Crystal record: Nb2Mn (I4/mmm)

Nb2Mn was derived from Ta2Mn (I4/mmm) by replacing Ta by Nb.

We optimised the atoms and lattice with plane-wave r2SCAN in our DFT code, keeping the symmetry. For comparison we relaxed it with the hybrid HSE06 (our DFT code), PBEsol (our DFT code) and the hybrid HSEsol+SOC (our DFT code).

Computing times, on virtual CPUs of a shared AMD EPYC server
Method | k-points | One run
r2SCAN (our DFT code) | 13×13×13 | 35 s on 1 CPU
r2SCAN (VASP) | 13×13×13 | not given
PBEsol (our DFT code) | 13×13×13 | 22 s on 1 CPU
rMS-RPBEl (VASP) | 13×13×13 | not given
LAK (VASP) | 13×13×13 | not given
HSE06 (our DFT code) | 11×11×11 | 26 s on 6 CPUs
HSEsol+SOC (our DFT code) | 11×11×11 | 84 s on 16 CPUs
RPA@r2SCAN (VASP) | n/a | not given
One run is the wall time to compute the 3-atom cell from scratch, at fixed geometry with those k-points, plus any analysis of its bands, orbitals and charges, which differs between methods. The RPA's time for a cell covers about twenty starts of its program, on the primitive cell and several k-meshes, which count as one run.

The properties listed below are for a state with no moment on Mn. The formation energy's elemental references include antiferromagnetic fcc Mn. The Fermi velocity is from interpolated bands, which at times puts it 10 to 20% too low. HSE06 tends to make a metal's bands too wide and its moments too large, so a GGA is often nearer to measurement. HSEsol+SOC tends to make a metal's bands too wide and its moments too large, so a GGA is often nearer to measurement. HSEsol is HSE06's screened hybrid on PBEsol in place of PBE. The density of states is a broadened average over interpolated bands, and can be 20% or more from the value at the Fermi level itself.

The crystal is tetragonal (I4/mmm). Its primitive cell in POSCAR format:
Nb2Mn
1.0
0 -3.1084 0
-3.1084 0 0
1.5542 -1.5542 -4.8382
Mn Nb
1 2
Direct
0 0 0
0.3444 0.6556 0.3112
0.6556 0.3444 0.6888

Property | Method and value
Formation energy (eV/atom) | r2SCAN gives 0.049, HSE06 gives 0.410, PBEsol gives −0.063
Volume per atom (Å³) | r2SCAN gives 15.58, HSE06 gives 15.51, PBEsol gives 15.19, HSEsol+SOC gives 15.17
Bulk modulus (GPa) | r2SCAN gives 209, HSE06 gives 213, PBEsol gives 217
Density of states at E_F (states/eV per atom) | r2SCAN gives 0.48, HSE06 gives 0.36, PBEsol gives 0.54, HSEsol+SOC gives 0.36
Shear modulus (GPa) | r2SCAN gives 75, HSE06 gives 98, PBEsol gives 71
Debye temperature from elasticity (K) | r2SCAN gives 395, HSE06 gives 451, PBEsol gives 384
Highest phonon at Γ (cm⁻¹) | HSE06 gives 287, PBEsol gives 261
Mean Fermi velocity (10⁵ m/s) | r2SCAN gives 6.0, HSE06 gives 6.8, PBEsol gives 5.7, HSEsol+SOC gives 6.9

It has no band gap in r2SCAN, and the states at the Fermi level are mainly Nb d and Mn d. It has none in HSE06 or HSEsol+SOC either.

At 0 K, PBEsol finds no imaginary vibration at the zone centre. In r2SCAN it is unstable against its elements. The RPA's numerical error is about 5 meV per atom in a crystal with a clear gap and 15 in one without, or at times three times that, so it doesn't resolve smaller differences. Its formation energies count from magnetic elements whose own energies can be 0.1 to 0.2 eV per atom off. In RPA@r2SCAN (VASP), at the r2SCAN geometry, this crystal's formation energy from the elements is −0.067 eV/atom.